Cubic Mo4Cr3WMn4Al4 from first principles

This crystal was built from MoCrMnAl (F-43m) by replacing 25% of the Cr by W in an ordered pattern.

How was it computed?
Structure relaxed by PBEsol in the program VASP. Relaxed separately: the machine-learned potential SevenNet-0 and LDA (our DFT code).

Computing times, on virtual CPUs of a shared AMD EPYC server
Method | k-points | One run
PBEsol (VASP) | 6×6×6 | not given
LDA (our DFT code) | 6×6×6 | 70 s on 1 CPU
r2SCAN (our DFT code) | 6×6×6 | 2.5 min on 1 CPU
SevenNet-0 | n/a | under 1 s on 1 CPU
PBEsol+DMFT (w2dynamics) | 6×6×6 | not given
One run is the wall time to compute the 16-atom cell from scratch, at fixed geometry with those k-points, plus any analysis of its bands, orbitals and charges, which differs between methods. DMFT's k-points and times are for primitive cells, which can have fewer atoms, and one run covers its bands and all the iterations of its loop.

The formation energy's elemental references include antiferromagnetic fcc Mn. The density of states is a broadened average over interpolated bands, and can be 20% or more from the value at the Fermi level itself. The spins were started parallel, and another order may lie lower.

Where are the atoms?
Cubic, P-43m (No. 215), with a = 5.945 Å
Al 4e (0.254, 0.254, 0.746)
W 1a (0, 0, 0)
Cr 3c (0, 1/2, 1/2)
Mn 1b (1/2, 1/2, 1/2), 3d (0, 0, 1/2)
Mo 4e (0.253, 0.253, 0.253)

What does the calculation predict?
Property | Method and value
Formation energy (eV/atom) | PBEsol gives −0.045, SevenNet-0 gives −0.142, LDA gives −0.028
Spin moment per atom (μB) | PBEsol gives 0.49, LDA gives 0.38
Volume per atom (Å³) | PBEsol gives 13.13, SevenNet-0 gives 13.63, LDA gives 12.73
Bulk modulus (GPa) | SevenNet-0 gives 184
Density of states within 0.4 eV of E_F (states/eV per atom) | PBEsol gives 0.82, LDA gives 0.98
Shear modulus (GPa) | SevenNet-0 gives 54

It has no band gap in PBEsol, and the states at the Fermi level are mainly Mn d and Cr d. The hybrid HSE06 in our DFT code has no result, as its electronic state failed the program's own checks. Dynamical mean-field theory (PBEsol+DMFT in w2dynamics; U = 4.5 eV and J = 0.7 eV on Cr d; U = 6 eV and J = 0.76 eV on Mn d; U = 3.2 eV and J = 0.53 eV on Mo d) describes the paramagnet at 600 K. Such results depend on U and J. The paramagnet is a metal whose quasiparticles are damped, so its mass enhancement is rough. It has a mass enhancement of 2.0 and unscreened d moments of up to 1.1 μB.

What is known of its stability?
At 0 K, PBEsol in our DFT code finds no imaginary vibration at the zone centre. Its PBEsol energy of mixing from MoCrMnAl and MoWMnAl in the F-43m structure is +9 meV/atom.